Relaxed structures: WMo4Ni

In WMo4Ni, every W atom was replaced by Cr, Ru or Ta. Each began in the structure of WMo4Ni, and the atoms and the lattice relaxed within its symmetry.

CrMo4Ni (P3m1), held on the lattice of WMo4Ni, spin-polarized, relaxed in PBEsol (VASP):
{"group": "P3m1", "cell": {"a": 2.722, "c": 13.932}, "sites": [["Cr", "1b", "1/3", "2/3", 0.006], ["Mo", "1a", 0, 0, 0.845], ["Mo", "1b", "1/3", "2/3", 0.4844], ["Mo", "1c", "2/3", "1/3", 0.1699], ["Mo", "1c", "2/3", "1/3", 0.6656], ["Ni", "1a", 0, 0, 0.3292]]}
